Relaxed structures: AlB2PAs2

In AlB2PAs2, a fraction x of the P atoms was replaced by Sb. Every composition used one cell of 12 atoms with 2 of these sites, and the atoms and the lattice relaxed.

AlB2PAs2 (Imm2), relaxed in LDA (VASP):
{"group": "Imm2", "cell": {"a": 3.485, "b": 10.472, "c": 5.063}, "sites": [["Al", "2a", 0, 0, 0.263], ["As", "4d", 0, 0.1841, 0.9723], ["B", "4d", 0, 0.3344, 0.2412], ["P", "2b", 0, 0.5, 0.06]]}

AlB2PAs2 (started in Imm2), relaxed in SCAN+rVV10 (VASP):
{"group": "Cm", "cell": {"a": 6.175, "b": 10.527, "c": 3.507, "beta": 124.6}, "sites": [["Al", "2a", 0.2363, 0, 0.736], ["As", "4b", 0.0265, 0.3167, 0.0266], ["B", "4b", 0.2593, 0.3346, 0.7592], ["P", "2a", 0.4422, 0.5, 0.9423]]}

AlB2PAs2 (Imm2), relaxed in HSE06 (our DFT code):
{"group": "Imm2", "cell": {"a": 3.508, "b": 10.535, "c": 5.089}, "sites": [["Al", "2a", 0, 0, 0.2635], ["As", "4d", 0, 0.1837, 0.9728], ["B", "4d", 0, 0.3341, 0.2412], ["P", "2b", 0, 0.5, 0.0585]]}

AlB2PAs2 (Imm2), relaxed in HSE12s (our DFT code):
{"group": "Imm2", "cell": {"a": 3.504, "b": 10.522, "c": 5.082}, "sites": [["Al", "2b", 0, 0.5, 0.2635], ["As", "4d", 0, 0.3163, 0.9729], ["B", "4d", 0, 0.1659, 0.2412], ["P", "2a", 0, 0, 0.0583]]}

Al2B4SbPAs4 (Cm), relaxed in LDA (VASP):
{"group": "Cm", "cell": {"a": 6.26, "b": 10.797, "c": 6.256, "beta": 111.06}, "sites": [["Al", "2a", 0.0937, 0.5, 0.8531], ["Al", "2a", 0.1449, 0, 0.4046], ["As", "4b", 0.4856, 0.1825, 0.0117], ["As", "4b", 0.4905, 0.3107, 0.5145], ["B", "4b", 0.1222, 0.336, 0.3761], ["B", "4b", 0.1288, 0.183, 0.8747], ["P", "2a", 0.0346, 0.5, 0.4647], ["Sb", "2a", 0.0226, 0, 0.9739]]}

Al2B4SbPAs4 (Cm), relaxed in SCAN+rVV10 (VASP):
{"group": "Cm", "cell": {"a": 6.293, "b": 10.858, "c": 6.29, "beta": 110.88}, "sites": [["Al", "2a", 0.0964, 0.5, 0.8551], ["Al", "2a", 0.1443, 0, 0.4023], ["As", "4b", 0.486, 0.1818, 0.0109], ["As", "4b", 0.4906, 0.3117, 0.5137], ["B", "4b", 0.121, 0.3361, 0.3765], ["B", "4b", 0.129, 0.1832, 0.8741], ["P", "2a", 0.0331, 0.5, 0.468], ["Sb", "2a", 0.023, 0, 0.9741]]}

Al2B4SbPAs4 (Cm), relaxed in r2SCAN (our DFT code):
{"group": "Cm", "cell": {"a": 6.315, "b": 10.883, "c": 6.311, "beta": 110.82}, "sites": [["Al", "2a", 0.0972, 0.5, 0.8549], ["Al", "2a", 0.1435, 0, 0.4017], ["As", "4b", 0.4863, 0.1818, 0.0106], ["As", "4b", 0.4908, 0.3119, 0.514], ["B", "4b", 0.1211, 0.3358, 0.3764], ["B", "4b", 0.1291, 0.1824, 0.8746], ["P", "2a", 0.032, 0.5, 0.4674], ["Sb", "2a", 0.0228, 0, 0.9747]]}

Al2B4SbPAs4 (Cm), relaxed in HSE12s (our DFT code):
{"group": "Cm", "cell": {"a": 6.289, "b": 10.843, "c": 6.286, "beta": 110.88}, "sites": [["Al", "2a", 0.0976, 0.5, 0.8552], ["Al", "2a", 0.143, 0, 0.4015], ["As", "4b", 0.4861, 0.1822, 0.0111], ["As", "4b", 0.4902, 0.3115, 0.5143], ["B", "4b", 0.1213, 0.3355, 0.3763], ["B", "4b", 0.1291, 0.1825, 0.8745], ["P", "2a", 0.0322, 0.5, 0.4671], ["Sb", "2a", 0.0238, 0, 0.9739]]}

AlB2SbAs2 (Cm), relaxed in PBEsol (our DFT code):
{"group": "Cm", "cell": {"a": 6.244, "b": 11.724, "c": 3.385, "beta": 122.83}, "sites": [["Al", "2a", 0.3156, 0, 0.8157], ["As", "4b", 0.0169, 0.3097, 0.0168], ["B", "4b", 0.2434, 0.3159, 0.7433], ["Sb", "2a", 0.4139, 0.5, 0.9141]]}

AlB2SbAs2 (Cm), relaxed in LDA (VASP):
{"group": "Cm", "cell": {"a": 6.22, "b": 11.667, "c": 3.373, "beta": 122.82}, "sites": [["Al", "2a", 0.1846, 0.5, 0.1846], ["As", "4b", 0.4832, 0.1902, 0.9831], ["B", "4b", 0.2568, 0.1842, 0.2568], ["Sb", "2a", 0.0853, 0, 0.0855]]}

AlB2SbAs2 (Cm), relaxed in r2SCAN (our DFT code) (doubtful: it relaxed to a cell whose proportions differ from the given one's by over 8%):
{"group": "Cm", "cell": {"a": 6.412, "b": 11.265, "c": 3.631, "beta": 124.48}, "sites": [["Al", "2a", 0.2844, 0, 0.7842], ["As", "4b", 0.0203, 0.3128, 0.0204], ["B", "4b", 0.2413, 0.3186, 0.7414], ["Sb", "2a", 0.4423, 0.5, 0.9423]]}

AlB2SbAs2 (Cm), relaxed in HSE06 (our DFT code) (doubtful: it relaxed to a cell whose proportions differ from the given one's by over 8%):
{"group": "Cm", "cell": {"a": 6.401, "b": 11.212, "c": 3.627, "beta": 124.51}, "sites": [["Al", "2a", 0.2831, 0, 0.7827], ["As", "4b", 0.0213, 0.3125, 0.0215], ["B", "4b", 0.2412, 0.3189, 0.7413], ["Sb", "2a", 0.442, 0.5, 0.9416]]}

AlB2SbAs2 (Cm), relaxed in HSE12s (our DFT code) (doubtful: it relaxed to a cell whose proportions differ from the given one's by over 8%):
{"group": "Cm", "cell": {"a": 6.391, "b": 11.203, "c": 3.618, "beta": 124.48}, "sites": [["Al", "2a", 0.2835, 0, 0.7833], ["As", "4b", 0.0212, 0.3125, 0.0213], ["B", "4b", 0.2411, 0.3187, 0.7412], ["Sb", "2a", 0.4418, 0.5, 0.9416]]}
